CoNi2B3 (Cmcm)

CoNi2B3 was derived from CoNi2B3 (Amm2; itself made from NiB by substitution) by rearranging the Co and Ni atoms into a pattern of space group Cmcm.

PBE: plane-wave DFT, gave the structure
MACE-MPA-0: machine-learned potential, relaxed for itself
r2SCAN: meta-GGA DFT, relaxed for itself

Computing times, on virtual CPUs of a shared Intel Xeon (Granite Rapids) server
Method | k-points | One run
PBE | 4×12×12 | 82 s on 2 CPUs
r2SCAN | 4×12×12 | 2.2 min on 2 CPUs
MACE-MPA-0 | n/a | under 1 s on 1 CPU
One run is the wall time to compute the 12-atom cell from scratch, at fixed geometry with those k-points, plus any analysis of its bands, orbitals and charges, which differs between methods.

The density of states is a broadened average over interpolated bands, and can be 20% or more from the value at the Fermi level itself. The properties listed below are for a state with no moment on Co or Ni.

data_CoNi2B3
_symmetry_space_group_name_H-M 'Cmcm'
_symmetry_Int_Tables_number 63
_cell_length_a 2.927
_cell_length_b 7.301
_cell_length_c 8.967
_cell_angle_alpha 90
_cell_angle_beta 90
_cell_angle_gamma 90
loop_
_atom_site_label
_atom_site_fract_x
_atom_site_fract_y
_atom_site_fract_z
B1 0 0.4282 0.25
B2 0 0.5673 0.085
Co1 0 0.1413 0.25
Ni1 0 0.1475 0.5829

Method | Formation energy (eV/atom) | Volume per atom (Å³) | Bulk modulus (GPa) | Density of states within 0.4 eV of E_F (states/eV per atom)
PBE | −0.288 | 7.98 | n/a | 0.42
MACE-MPA-0 | −0.275 | 7.90 | 255 | n/a
r2SCAN | −0.256 | 7.79 | n/a | 0.37

It has no band gap in PBE, and the states at the Fermi level are mainly Co d and Ni d.

At 0 K, MACE-MPA-0 finds no imaginary vibration in a supercell of 48 atoms. In PBE another ordering, of space group C2/m, lies 3 meV/atom lower.